Relaxed structures: In4Al3P2As5

One point defect at a time was put into In4Al3P2As5: Al vacancy (next to 1 As and 3 P); P vacancy (next to 4 Al). The perfect cell has 56 atoms. Its lattice was held, and the atoms relaxed.

In4Al3P2As5 (Cm), relaxed in SOGGA (VASP):
{"group": "Cm", "cell": {"a": 7.144, "b": 4.124, "c": 23.719, "beta": 95.75}, "sites": [["Al", "2a", 0.1103, 0.5, 0.8307], ["Al", "2a", 0.2491, 0.5, 0.2471], ["Al", "2a", 0.3197, 0, 0.959], ["As", "2a", 0.0756, 0.5, 0.7273], ["As", "2a", 0.2146, 0.5, 0.1437], ["As", "2a", 0.3584, 0.5, 0.5754], ["As", "2a", 0.4263, 0, 0.2787], ["As", "2a", 0.4971, 0.5, 0.9909], ["In", "2a", 0.0341, 0, 0.1021], ["In", "2a", 0.1779, 0, 0.5339], ["In", "2a", 0.3952, 0.5, 0.6858], ["In", "2a", 0.4634, 0, 0.3902], ["P", "2a", 0.1422, 0, 0.4267], ["P", "2a", 0.2862, 0, 0.8585]]}

A neutral Al vacancy (next to 1 As and 3 P) in In4Al3P2As5 (Cm), 56-atom cell, relaxed in r2SCAN (our DFT code):
55
Lattice="8.2858 0.0002 -0.0018 -4.1431 -7.1756 0.0018 4.1482 2.395 -23.768" pbc="T T T"
In 0 -4.782 -21.379
In 4.147 -4.781 -21.381
In 2.073 -1.195 -21.4
In 6.216 -1.196 -21.38
As 2.074 -3.584 -20.399
As 6.216 -3.586 -20.388
As 4.142 0 -20.4
As 8.291 0 -20.401
Al 2.073 -3.585 -17.945
Al 6.217 -3.586 -17.934
Al 4.143 0 -17.946
Al 8.289 0 -17.947
As 4.142 -2.389 -17.192
As 8.29 -2.389 -17.19
As 6.216 1.197 -17.2
As 10.359 1.194 -17.194
In 4.134 -2.385 -14.533
In 8.297 -2.385 -14.528
In 6.215 1.196 -14.538
In 10.358 1.185 -14.535
P -0.002 -4.783 -13.668
P 4.146 -4.782 -13.67
P 6.214 -1.197 -13.669
P 2.074 -1.194 -13.621
In -0.007 -4.8 -11.115
In 4.154 -4.777 -11.117
In 6.197 -1.193 -11.117
In 2.083 -1.189 -11.032
As 2.069 -3.613 -10.113
As 6.221 -3.584 -10.106
As 4.162 0.011 -10.064
As 8.263 0.011 -10.115
In 2.087 -3.812 -7.474
In 6.203 -3.594 -7.455
In 8.1 0.126 -7.476
In 4.48 0.195 -7.408
As -2.045 -6.038 -6.572
As 0.038 -2.37 -6.563
As 4.105 -2.34 -6.573
As 2.047 -5.994 -4.264
Al -2.082 -5.999 -4.141
Al 0.018 -2.381 -4.128
Al 4.121 -2.391 -4.142
P -0.019 -4.769 -3.398
P 4.135 -4.788 -3.4
P 2.072 -1.195 -3.403
P 6.217 -1.219 -3.4
Al 0.009 -4.791 -1.016
Al 4.123 -4.795 -1.017
Al 2.07 -1.197 -1.029
Al 6.213 -1.185 -1.018
As 2.067 -3.587 -0.261
As 6.209 -3.591 -0.295
As 4.14 -0.002 -0.265
As 8.285 -0.004 -0.263

A neutral Al vacancy (next to 1 As and 3 P) in In4Al3P2As5 (Cm), 56-atom cell, relaxed in PBEsol (our DFT code):
55
Lattice="8.2712 0.0002 -0.0009 -4.1357 -7.163 0.0009 4.1381 2.3892 -23.6585" pbc="T T T"
In -0.004 -4.774 -21.285
In 4.137 -4.774 -21.283
In 2.068 -1.194 -21.331
In 6.203 -1.198 -21.285
As 2.067 -3.573 -20.315
As 6.203 -3.582 -20.291
As 4.129 -0.004 -20.317
As 8.278 -0.005 -20.316
Al 2.066 -3.577 -17.859
Al 4.132 -0.002 -17.861
Al 8.274 -0.004 -17.86
Al 6.205 -3.581 -17.837
As 4.131 -2.385 -17.103
As 8.275 -2.385 -17.093
As 6.203 1.194 -17.121
As 10.339 1.189 -17.103
In 4.122 -2.38 -14.452
In 6.202 1.193 -14.466
In 10.339 1.178 -14.452
In 8.286 -2.379 -14.438
P -0.002 -4.777 -13.599
P 4.136 -4.775 -13.604
P 6.201 -1.194 -13.6
P 2.072 -1.191 -13.528
In -0.009 -4.802 -11.058
In 4.152 -4.765 -11.062
In 6.176 -1.187 -11.059
In 2.086 -1.183 -10.944
As 2.064 -3.617 -10.057
As 6.214 -3.575 -10.056
As 8.239 0.015 -10.058
As 4.163 0.016 -9.971
In 2.081 -3.795 -7.428
In 6.176 -3.597 -7.412
In 8.093 0.119 -7.429
In 4.525 0.225 -7.318
As -2.031 -6.042 -6.552
As 4.091 -2.319 -6.553
As 0.026 -2.373 -6.537
As 2.031 -5.99 -4.319
Al -2.085 -5.987 -4.121
Al 0.011 -2.381 -4.102
Al 4.111 -2.394 -4.122
P -0.01 -4.779 -3.413
P 4.113 -4.788 -3.415
P 2.064 -1.196 -3.398
P 6.195 -1.201 -3.414
Al 0.016 -4.79 -1.03
Al 4.11 -4.79 -1.034
Al 2.063 -1.197 -1.029
Al 6.199 -1.173 -1.031
As 2.063 -3.583 -0.266
As 6.198 -3.584 -0.334
As 4.129 -0.004 -0.265
As 8.268 -0.003 -0.267

A neutral Al vacancy (next to 1 As and 3 P) in In4Al3P2As5 (Cm), 56-atom cell, relaxed in SOGGA (VASP):
55
Lattice="8.2489 0.0001 -0.0004 -4.1245 -7.1437 0.0004 4.1257 2.382 -23.5999" pbc="T T T"
In 2.064 -1.189 -21.291
In -0.004 -4.759 -21.234
In 4.126 -4.762 -21.232
In 6.187 -1.196 -21.234
As 2.061 -3.56 -20.268
As 4.117 -0.004 -20.269
As 8.259 -0.007 -20.268
As 6.186 -3.572 -20.238
Al 2.06 -3.566 -17.814
Al 6.187 -3.571 -17.786
Al 4.119 -0.003 -17.816
Al 8.252 -0.005 -17.815
As 4.118 -2.379 -17.053
As 6.186 1.19 -17.076
As 10.31 1.184 -17.054
As 8.253 -2.379 -17.042
In 4.106 -2.374 -14.409
In 8.265 -2.372 -14.393
In 6.182 1.188 -14.427
In 10.308 1.171 -14.409
P -0.004 -4.766 -13.564
P 4.122 -4.764 -13.569
P 6.181 -1.192 -13.564
P 2.065 -1.189 -13.479
In -0.012 -4.791 -11.031
In 4.14 -4.753 -11.036
In 6.156 -1.186 -11.032
In 2.077 -1.182 -10.901
As 2.057 -3.613 -10.025
As 6.196 -3.566 -10.026
As 8.21 0.016 -10.026
As 4.152 0.016 -9.938
In 2.077 -3.805 -7.402
In 6.161 -3.587 -7.387
In 8.054 0.129 -7.402
In 4.517 0.226 -7.294
As -2.026 -6.03 -6.541
As 0.032 -2.363 -6.525
As 4.075 -2.311 -6.541
As 2.027 -5.973 -4.33
Al -2.079 -5.969 -4.112
Al 0.012 -2.375 -4.092
Al 4.103 -2.387 -4.112
P -0.003 -4.769 -3.417
P 4.098 -4.778 -3.418
P 2.06 -1.192 -3.395
P 6.18 -1.19 -3.417
Al 0.02 -4.778 -1.037
Al 4.098 -4.777 -1.041
Al 2.058 -1.193 -1.031
Al 6.183 -1.166 -1.038
As 2.059 -3.572 -0.266
As 6.183 -3.574 -0.346
As 4.119 -0.003 -0.265
As 8.247 -0.002 -0.267
